Computed properties of Ge3Bi2Se6 (R3m)

The starting structure is a calculated one from the Alexandria database (agm002152280).

Method
The geometry is from r2SCAN+rVV10 (VASP, 500 eV cutoff) under symmetry constraints.

Computing times, on virtual CPUs of a shared Intel Xeon server
Method | k-points | One run
r2SCAN+rVV10 (VASP) | 9×9×9 | 4.3 min on 16 CPUs
OFR2 (VASP) | 9×9×9 | 2.5 min on 12 CPUs
One run is the wall time to compute the 11-atom cell from scratch, at fixed geometry with those k-points, plus any analysis of its bands, orbitals and charges, which differs between methods.

The density of states is a broadened average over interpolated bands, and can be 20% or more from the value at the Fermi level itself.

Structure
data_Ge3Bi2Se6
_symmetry_space_group_name_H-M 'R3m'
_symmetry_Int_Tables_number 160
_cell_length_a 3.971
_cell_length_b 3.971
_cell_length_c 62
_cell_angle_alpha 90
_cell_angle_beta 90
_cell_angle_gamma 120
loop_
_atom_site_label
_atom_site_fract_x
_atom_site_fract_y
_atom_site_fract_z
Ge1 0 0 0.4529
Ge2 0 0 0.5391
Ge3 0 0 0.7294
Se1 0 0 0.0835
Se2 0 0 0.1854
Se3 0 0 0.3611
Se4 0 0 0.6349
Se5 0 0 0.8066
Se6 0 0 0.9084
Bi1 0 0 0.0004
Bi2 0 0 0.2687

Properties
Formation energy (eV/atom): r2SCAN+rVV10 gives −0.252
Volume per atom (Å³): r2SCAN+rVV10 gives 25.66
Density of states within 0.4 eV of E_F (states/eV per atom): r2SCAN+rVV10 gives 0.17

It has no band gap in r2SCAN+rVV10, and the states at the Fermi level are mainly Se p and Bi p.